Tetragonal Lu12Cr2Sn3 from first principles

The starting structure is that of Lu12Fe2Pb3 (I4/mmm), with Fe replaced by Cr, and Pb replaced by Sn.

Method
VASP relaxed the atoms and the lattice in PBE, with PBE PAW potentials (Cr_pv, Sn_d, Lu_3), a 520 eV cutoff, Gaussian smearing of 0.1 eV and 4×4×4 k-points along the computed cell's own vectors. The spins are collinear and spin–orbit coupling is left out, so no moment has an orbital part. An atom's moment is the part within a sphere round it, so the atoms' moments needn't add up to the cell's.

Computing times, on virtual CPUs of a shared Intel Xeon server
Method | k-points | Work | Runs | Total CPU time
PBE (VASP) | 4×4×4 | 1 cell of 17 atoms, relaxed | 5 | 3 h
A total includes any relaxation, mostly from another method's geometry, and further runs for band edges, spin states, other properties or references, whose cells and meshes can differ.

The PBE formation energy is against the pure elements, each relaxed by the same method, and has no fitted corrections. In a test on known compounds, such values lay typically 0.05 eV per atom from measured enthalpies, and over 0.18 in one case of ten. It doesn't show whether the crystal is stable against other compounds.

Structure
The crystal is tetragonal (I4/mmm). Its 17-atom cell in POSCAR format:
Lu12Cr2Sn3
1.0
-4.7789 4.7789 4.8246
4.7789 -4.7789 4.8246
4.7789 4.7789 -4.8246
Cr Sn Lu
2 3 12
Direct
0.393 0.393 0
0.607 0.607 0
0 0 0
0.5 0 0.5
0 0.5 0.5
0.3026 0.3026 0.6051
0.6974 0.6974 0.3949
0.3026 0.6974 0
0.6974 0.3026 0
0.4584 0.2117 0.2467
0.5416 0.7883 0.7533
0.965 0.2117 0.7533
0.2117 0.965 0.7533
0.035 0.7883 0.2467
0.7883 0.035 0.2467
0.2117 0.4584 0.2467
0.7883 0.5416 0.7533

Spin moments in μB, in the same order of atoms:
PBE: 0.00 0.00 0.00 0.00 0.00 0.00 0.00 0.00 0.00 0.00 0.00 0.00 0.00 0.00 0.00 0.00 0.00

Results
Net spin moment of the 17-atom cell: PBE gives 0.00 μB
Formation energy: PBE gives −0.233 eV/atom
Volume: PBE gives 25.93 Å³ per atom

In PBE the state given has no atom with a moment of 0.1 μB or more, and no gap or one of under 0.1 eV. Its spins started with sizes of 3 μB on Cr. The crystal was first relaxed from a start with parallel spins, and one other pattern of signs was then tried at that geometry. That ended with much the same moments as the first. An order that wasn't tried may lie lower. The relaxation kept the symmetry of the atoms and their starting spins. Any distortions of under 0.02 Å were then averaged out.